Relaxed structures: Ta3NbC4

In Ta3NbC4, every Nb atom was replaced by Ti or V. Each began in the structure of Ta3NbC4, and the atoms and the lattice relaxed within its symmetry.

Ta3TiC4 (Cmmm), relaxed in PBEsol (our DFT code):
{"group": "Cmmm", "cell": {"a": 6.226, "b": 8.821, "c": 3.118}, "sites": [["C", "4g", 0.247, 0, 0], ["C", "4j", 0, 0.2483, 0.5], ["Ta", "2c", 0, 0.5, 0.5], ["Ta", "4e", 0.25, 0.25, 0], ["Ti", "2d", 0, 0, 0.5]]}

Ta3TiC4 (Cmmm), relaxed in PBE (VASP):
{"group": "Cmmm", "cell": {"a": 6.28, "b": 8.9, "c": 3.145}, "sites": [["C", "4g", 0.2474, 0, 0], ["C", "4j", 0, 0.2485, 0.5], ["Ta", "2c", 0, 0.5, 0.5], ["Ta", "4e", 0.25, 0.25, 0], ["Ti", "2d", 0, 0, 0.5]]}

Ta3VC4 (Cmmm), relaxed in PBE (VASP):
{"group": "Cmmm", "cell": {"a": 6.23, "b": 8.819, "c": 3.132}, "sites": [["C", "4g", 0.2438, 0, 0], ["C", "4j", 0, 0.247, 0.5], ["Ta", "2c", 0, 0.5, 0.5], ["Ta", "4e", 0.25, 0.25, 0], ["V", "2d", 0, 0, 0.5]]}

Ta3VC4 (Cmmm), relaxed in r2SCAN (our DFT code):
{"group": "Cmmm", "cell": {"a": 6.209, "b": 8.79, "c": 3.12}, "sites": [["C", "4g", 0.2445, 0, 0], ["C", "4j", 0, 0.2474, 0.5], ["Ta", "2c", 0, 0.5, 0.5], ["Ta", "4e", 0.25, 0.25, 0], ["V", "2d", 0, 0, 0.5]]}

Ta3VC4 (Cmmm), held on the lattice of Ta3NbC4, relaxed in PBEsol (our DFT code):
{"group": "Cmmm", "cell": {"a": 6.287, "b": 8.875, "c": 3.143}, "sites": [["C", "4g", 0.2446, 0, 0], ["C", "4j", 0, 0.2474, 0.5], ["Ta", "2c", 0, 0.5, 0.5], ["Ta", "4e", 0.25, 0.25, 0], ["V", "2d", 0, 0, 0.5]]}

Ta3VC4 (Cmmm), held on the lattice of Ta3NbC4, relaxed in PBE (VASP):
{"group": "Cmmm", "cell": {"a": 6.34, "b": 8.946, "c": 3.17}, "sites": [["C", "4g", 0.2454, 0, 0], ["C", "4j", 0, 0.2478, 0.5], ["Ta", "2c", 0, 0.5, 0.5], ["Ta", "4e", 0.25, 0.25, 0], ["V", "2d", 0, 0, 0.5]]}

Ta3VC4 (Cmmm), held on the lattice of Ta3NbC4, relaxed in r2SCAN (our DFT code):
{"group": "Cmmm", "cell": {"a": 6.323, "b": 8.923, "c": 3.16}, "sites": [["C", "4g", 0.2462, 0, 0], ["C", "4j", 0, 0.2482, 0.5], ["Ta", "2c", 0, 0.5, 0.5], ["Ta", "4e", 0.25, 0.25, 0], ["V", "2d", 0, 0, 0.5]]}
